Relaxed structures: WSeTe

A uniaxial stress strained a sheet of WSeTe along a shortest lattice vector. Positive strain is tensile. The atoms and the rest of the lattice relaxed, so that the only stress is the imposed one.

A sheet of WSeTe, -0.5% uniaxial strain along a shortest lattice vector, relaxed in PBEsol:
6
Lattice="3.3633 0 0 0 5.8337 0 0 0 16.7863" pbc="T T F"
Te 0.841 3.517 6.506
Se 2.522 0.607 6.781
W 2.522 2.546 8.396
W 0.841 5.463 8.39
Se 0.841 3.524 10.005
Te 2.522 0.6 10.28

A sheet of WSeTe, +0.5% uniaxial strain along a shortest lattice vector, relaxed in PBEsol:
6
Lattice="3.3971 0 0 0 5.8241 0 0 0 16.7863" pbc="T T F"
Te 0.849 3.51 6.511
Se 2.548 0.605 6.787
W 2.548 2.545 8.396
W 0.849 5.457 8.391
Se 0.849 3.517 9.999
Te 2.548 0.598 10.275

A sheet of WSeTe, +1% uniaxial strain along a shortest lattice vector, relaxed in PBEsol:
6
Lattice="3.414 0 0 0 5.819 0 0 0 16.7863" pbc="T T F"
Te 0.853 3.506 6.514
Se 2.56 0.603 6.79
W 2.56 2.545 8.395
W 0.853 5.454 8.391
Se 0.853 3.513 9.996
Te 2.56 0.596 10.273

A sheet of WSeTe, +1% uniaxial strain along a shortest lattice vector, other dimensions held, relaxed in PBEsol:
6
Lattice="3.414 0 0 0 5.829 0 0 0 16.7863" pbc="T T F"
Te 0.853 3.512 6.515
Se 2.56 0.604 6.791
W 2.56 2.549 8.395
W 0.853 5.463 8.391
Se 0.853 3.519 9.995
Te 2.56 0.597 10.271
